Orthorhombic In2Al2GaN4As from first principles

This crystal was built from In2Al3P4As (Imm2; itself made from AlP by substitution) by replacing 33.3% of the Al by Ga in an ordered pattern, then replacing P by N.

How was it computed?
r2SCAN: meta-GGA DFT (our DFT code), gave the structure
PBEsol: plane-wave DFT (our DFT code), relaxed for itself
SevenNet-l3i5: machine-learned potential, relaxed for itself

Computing times, on virtual CPUs of a shared AMD EPYC server
Method | k-points | One run
r2SCAN (our DFT code) | 8×8×8 | 94 s on 1 CPU
r2SCAN (VASP) | 8×8×8 | not given
PBEsol (our DFT code) | 8×8×8 | 69 s on 1 CPU
r2SCAN+D3(BJ)-ATM+SOC (our DFT code) | 8×8×8 | 1.7 min on 2 CPUs
HSE06 (our DFT code) | 8×8×8 | 77 s on 8 CPUs
SevenNet-l3i5 | n/a | under 1 s on 1 CPU
One run is the wall time to compute the 10-atom cell from scratch, at fixed geometry with those k-points, plus any analysis of its bands, orbitals and charges, which differs between methods.

The hardness isn't simulated, but is estimated as 0.151 times the shear modulus, by Teter's empirical rule. In tests on known covalent crystals, that was typically within 20% of the measured hardness, and at times 50% off. It leaves out the hardening of real samples by alloying, dopants and other defects. The density of states is a broadened average over interpolated bands, and can be 20% or more from the value at the Fermi level itself.

Where are the atoms?
The crystal is orthorhombic, Imm2 (No. 44), with a = 3.430 Å, b = 17.325 Å, c = 4.808 Å. Its sites are Ga 2a (0, 0, 0.925); Al 4d (0, 0.2033, 0.003); N 4d (0, 0.1102, 0.793), 4d (0, 0.2831, 0.719); As 2b (1/2, 0, 0.247); In 4d (0, 0.3778, 0.023).

What does the calculation predict?
Formation energy (eV/atom): r2SCAN gives −0.560, PBEsol gives −0.459, SevenNet-l3i5 gives −0.408
Volume per atom (Å³): r2SCAN gives 14.28, PBEsol gives 14.22, SevenNet-l3i5 gives 14.66
Bulk modulus (GPa): PBEsol gives 132, SevenNet-l3i5 gives 113
Vickers hardness estimate (GPa): PBEsol gives 9.4, SevenNet-l3i5 gives 7.3
Density of states at E_F (states/eV per atom): r2SCAN gives 0.03, PBEsol gives 0.05
Shear modulus (GPa): PBEsol gives 63, SevenNet-l3i5 gives 49

It has no band gap in r2SCAN. It has none in HSE06 either.

What is known of its stability?
At 0 K, PBEsol finds no imaginary vibration at the zone centre.